Relaxed structures: TaMo2ReS8

Biaxial strain was applied to TaMo2ReS8 in the (010) plane. Positive strain is tensile. Indices refer to the conventional cell of the ordered crystal (Pmm2). On the hexagonal axes of the simpler crystal in which Ta and Re aren't told apart, (010) is of the type {0001}. The atoms and the rest of the lattice relaxed, so that the only stress is the imposed one.

TaMo2ReS8 (Pmm2), -0.5% biaxial strain in the (010) plane, relaxed in r2SCAN+D3(BJ) (VASP):
{"group": "Pmm2", "cell": {"a": 3.166, "b": 12.384, "c": 5.487}, "sites": [["Mo", "1a", 0, 0, 0.6659], ["Mo", "1c", 0.5, 0, 0.1659], ["Re", "1d", 0.5, 0.5, 0.8355], ["S", "2g", 0, 0.1255, 0.3328], ["S", "2g", 0, 0.3743, 0.6733], ["S", "2h", 0.5, 0.1255, 0.8325], ["S", "2h", 0.5, 0.3715, 0.1602], ["Ta", "1b", 0, 0.5, 0.3354]]}

TaMo2ReS8 (Pmm2), -0.5% biaxial strain in the (010) plane, relaxed in rev-vdW-DF2 (VASP):
{"group": "Pmm2", "cell": {"a": 3.166, "b": 12.383, "c": 5.482}, "sites": [["Mo", "1a", 0, 0, 0.6658], ["Mo", "1c", 0.5, 0, 0.1657], ["Re", "1d", 0.5, 0.5, 0.8361], ["S", "2g", 0, 0.1268, 0.3326], ["S", "2g", 0, 0.3729, 0.6734], ["S", "2h", 0.5, 0.1267, 0.8323], ["S", "2h", 0.5, 0.3699, 0.1605], ["Ta", "1b", 0, 0.5, 0.335]]}

TaMo2ReS8 (Pmm2), -1% biaxial strain in the (010) plane, relaxed in r2SCAN+D3(BJ) (VASP):
{"group": "Pmm2", "cell": {"a": 3.15, "b": 12.408, "c": 5.46}, "sites": [["Mo", "1a", 0, 0, 0.6659], ["Mo", "1c", 0.5, 0, 0.1658], ["Re", "1d", 0.5, 0.5, 0.8356], ["S", "2g", 0, 0.1257, 0.3327], ["S", "2g", 0, 0.3741, 0.6733], ["S", "2h", 0.5, 0.1257, 0.8324], ["S", "2h", 0.5, 0.3713, 0.1603], ["Ta", "1b", 0, 0.5, 0.3353]]}

TaMo2ReS8 (Pmm2), -1% biaxial strain in the (010) plane, relaxed in rev-vdW-DF2 (VASP):
{"group": "Pmm2", "cell": {"a": 3.15, "b": 12.411, "c": 5.455}, "sites": [["Mo", "1a", 0, 0, 0.6658], ["Mo", "1c", 0.5, 0, 0.1656], ["Re", "1d", 0.5, 0.5, 0.8361], ["S", "2g", 0, 0.1269, 0.3325], ["S", "2g", 0, 0.3727, 0.6734], ["S", "2h", 0.5, 0.1269, 0.8322], ["S", "2h", 0.5, 0.3698, 0.1606], ["Ta", "1b", 0, 0.5, 0.335]]}

TaMo2ReS8 (Pmm2), -1.5% biaxial strain in the (010) plane, relaxed in r2SCAN+D3(BJ) (VASP):
{"group": "Pmm2", "cell": {"a": 3.134, "b": 12.433, "c": 5.432}, "sites": [["Mo", "1a", 0, 0, 0.6659], ["Mo", "1c", 0.5, 0, 0.1658], ["Re", "1d", 0.5, 0.5, 0.8356], ["S", "2g", 0, 0.1259, 0.3327], ["S", "2g", 0, 0.3739, 0.6733], ["S", "2h", 0.5, 0.1258, 0.8324], ["S", "2h", 0.5, 0.371, 0.1604], ["Ta", "1b", 0, 0.5, 0.3353]]}

TaMo2ReS8 (Pmm2), -1.5% biaxial strain in the (010) plane, relaxed in rev-vdW-DF2 (VASP):
{"group": "Pmm2", "cell": {"a": 3.134, "b": 12.439, "c": 5.427}, "sites": [["Mo", "1a", 0, 0, 0.6657], ["Mo", "1c", 0.5, 0, 0.1656], ["Re", "1d", 0.5, 0.5, 0.8361], ["S", "2g", 0, 0.1271, 0.3324], ["S", "2g", 0, 0.3725, 0.6734], ["S", "2h", 0.5, 0.127, 0.8321], ["S", "2h", 0.5, 0.3696, 0.1607], ["Ta", "1b", 0, 0.5, 0.3351]]}

TaMo2ReS8 (Pmm2), -1.5% biaxial strain in the (010) plane, other dimensions held, relaxed in r2SCAN+D3(BJ) (VASP):
{"group": "Pmm2", "cell": {"a": 3.134, "b": 12.365, "c": 5.432}, "sites": [["Mo", "1a", 0, 0, 0.6659], ["Mo", "1c", 0.5, 0, 0.1658], ["Re", "1d", 0.5, 0.5, 0.8356], ["S", "2g", 0, 0.1265, 0.3327], ["S", "2g", 0, 0.3733, 0.6732], ["S", "2h", 0.5, 0.1265, 0.8324], ["S", "2h", 0.5, 0.3704, 0.1604], ["Ta", "1b", 0, 0.5, 0.3353]]}

TaMo2ReS8 (Pmm2), -1.5% biaxial strain in the (010) plane, other dimensions held, relaxed in rev-vdW-DF2 (VASP):
{"group": "Pmm2", "cell": {"a": 3.134, "b": 12.358, "c": 5.427}, "sites": [["Mo", "1a", 0, 0, 0.6657], ["Mo", "1c", 0.5, 0, 0.1655], ["Re", "1d", 0.5, 0.5, 0.8361], ["S", "2g", 0, 0.1278, 0.3324], ["S", "2g", 0, 0.3717, 0.6735], ["S", "2h", 0.5, 0.1278, 0.8321], ["S", "2h", 0.5, 0.3688, 0.1608], ["Ta", "1b", 0, 0.5, 0.3351]]}
